Computed properties of Au2PtSn (Fm-3m)

Au2PtSn was modelled from Cu2NiSn (Fm-3m) by replacing Cu by Au, then replacing Ni by Pd, then replacing Pd by Pt.

PBEsol: plane-wave DFT (VASP), gave the structure
SevenNet-0: machine-learned potential, relaxed for itself

Computing times, on virtual CPUs of a shared Intel Xeon server
Method | k-points | One run
PBEsol (VASP) | 10×10×10 | not given
MS2 (GPAW) | 10×10×10 | 2.5 min on 2 CPUs
SevenNet-0 | n/a | under 1 s on 1 CPU
One run is the wall time to compute the 4-atom cell from scratch, at fixed geometry with those k-points, plus any analysis of its bands, orbitals and charges, which differs between methods.

A machine-learned potential finds that this structure, once disturbed, distorts and gains at least 81 meV per atom. The Fermi velocity is from interpolated bands, which at times puts it 10 to 20% too low. The density of states is a broadened average over interpolated bands, and can be 20% or more from the value at the Fermi level itself.

{"space_group": "Fm-3m (No. 225)", "abc_angstrom": [6.568, 6.568, 6.568], "angles": [90, 90, 90], "sites": [["Pt", "4b", 0, 0, 0.5], ["Au", "8c", 0.25, 0.25, 0.25], ["Sn", "4a", 0, 0, 0]]}

Method | Formation energy (eV/atom) | Volume per atom (Å³) | Density of states at E_F (states/eV per atom) | Mean Fermi velocity (10⁵ m/s)
PBEsol | −0.029 | 17.71 | 0.45 | 7.7
SevenNet-0 | −0.013 | 18.86 | n/a | n/a

It has no band gap in PBEsol.

At 0 K, SevenNet-0 finds it unstable against strain.